Tetragonal TiV2H4 from first principles

This crystal was modelled from HfV2H4 (I41/a) by replacing Hf by Ti.

VASP relaxed the cell in r2SCAN, with PBE PAW potentials (H, Ti_sv, V_sv), a 520 eV cutoff, Gaussian smearing of 0.1 eV. That geometry also served for LDA (GPAW). A copy was also relaxed with PBE (VASP) and the machine-learned potential PET-MAD-S 1.6.

Computing times, on virtual CPUs of a shared server
Method | k-points | One run
r2SCAN (VASP) | 8×8×8 | not given
r2SCAN (GPAW) | 8×8×8 | 4 min on 8 CPUs
PBE (VASP) | 8×8×8 | not given
LDA (GPAW) | 8×8×8 | 4.8 min on 2 CPUs
LAK (VASP) | 8×8×8 | not given
PET-MAD-S 1.6 | n/a | under 1 s on 1 CPU
One run is the wall time to compute the 14-atom cell from scratch, at fixed geometry with those k-points, plus any analysis of its bands, orbitals and charges, which differs between methods.

The density of states is a broadened average over interpolated bands, and can be 20% or more from the value at the Fermi level itself.

Property | r2SCAN | PBE | PET-MAD-S 1.6 | LDA
Formation energy (eV/atom) | −0.318 | −0.279 | −0.266 | n/a
Volume per atom (Å³) | 7.47 | 7.56 | 7.38 | n/a
Bulk modulus (GPa) | n/a | n/a | 145 | n/a
Density of states within 0.4 eV of E_F (states/eV per atom) | 0.49 | 0.55 | n/a | 0.55

It has no band gap in r2SCAN, and the states at the Fermi level are mainly V d and Ti d.

At 0 K, PET-MAD-S 1.6 finds no imaginary vibration at the zone centre.

The crystal is tetragonal (I41/a). Its primitive cell in fractional coordinates:
a, b, c = 5.347, 5.347, 5.347 Å; α, β, γ = 121.98°, 121.98°, 86.6°
H 0.2697 0.7559 0.1521
H 0.2441 0.3963 0.5139
H 0.1463 0.1324 0.6521
H 0.8824 0.7303 0.4861
H 0.8676 0.5197 0.0139
H 0.6037 0.1176 0.8479
H 0.5059 0.8537 0.9861
H 0.4803 0.4941 0.3479
V 0.375 0.125 0.25
V 0.875 0.125 0.75
V 0.875 0.625 0.75
V 0.875 0.125 0.25
Ti 0.25 0.75 0.5
Ti 0.5 0.5 0